Crystal record: Mg2TaPt3 (P4/mmm)

The starting structure is a calculated one from the Alexandria database (agm005773199).

How was it computed?
Our DFT code relaxed the cell in r2SCAN, with our DFT code's soft PAW datasets, plane waves to 500 eV, Gaussian smearing of 0.1 eV. That geometry also served for the hybrid HSE06 (our DFT code). A copy was also relaxed with PBEsol (our DFT code) and the machine-learned potential MACE-MPA-0.

Computing times, on virtual CPUs of a shared AMD EPYC server
Method | k-points | One run
r2SCAN (our DFT code) | 14×14×4 | 44 s on 1 CPU
r2SCAN (VASP) | 14×14×4 | not given
PBEsol (our DFT code) | 14×14×4 | 36 s on 1 CPU
OFR2 (VASP) | 14×14×4 | not given
r2SCAN+SOC (our DFT code) | 14×14×4 | 64 s on 2 CPUs
HISS (our DFT code) | 13×13×4 | 34 s on 8 CPUs
HSE06 (our DFT code) | 13×13×4 | 35 s on 8 CPUs
MACE-MPA-0 | n/a | under 1 s on 1 CPU
One run is the wall time to compute the 6-atom cell from scratch, at fixed geometry with those k-points, plus any analysis of its bands, orbitals and charges, which differs between methods.

HSE06 tends to make a metal's bands too wide and its moments too large, so a GGA is often nearer to measurement. The density of states is a broadened average over interpolated bands, and can be 20% or more from the value at the Fermi level itself.

Where are the atoms?
The crystal is tetragonal, P4/mmm (No. 123), with a = 2.895 Å, c = 11.244 Å. Its sites are Mg 2g (0, 0, 0.3402); Ta 1a (0, 0, 0); Pt 1d (1/2, 1/2, 1/2), 2h (1/2, 1/2, 0.1706).

What does the calculation predict?
Formation energy (eV/atom): r2SCAN gives −0.821, PBEsol gives −0.763, MACE-MPA-0 gives −0.798
Volume per atom (Å³): r2SCAN gives 15.71, PBEsol gives 15.56, MACE-MPA-0 gives 16.04
Bulk modulus (GPa): PBEsol gives 162, MACE-MPA-0 gives 150
Density of states at E_F (states/eV per atom): r2SCAN gives 0.40, HSE06 gives 0.33, PBEsol gives 0.41
Shear modulus (GPa): PBEsol gives 84, MACE-MPA-0 gives 71
Debye temperature from elasticity (K): PBEsol gives 320, MACE-MPA-0 gives 297
Highest phonon at Γ (cm⁻¹): PBEsol gives 311, MACE-MPA-0 gives 278

It has no band gap in r2SCAN, and the states at the Fermi level are mainly Ta d and Pt d. It has none in HISS or HSE06 either. The force field EAM has no result, as it relaxes the parent to another structure.

What is known of its stability?
At 0 K, PBEsol finds no imaginary vibration at the zone centre.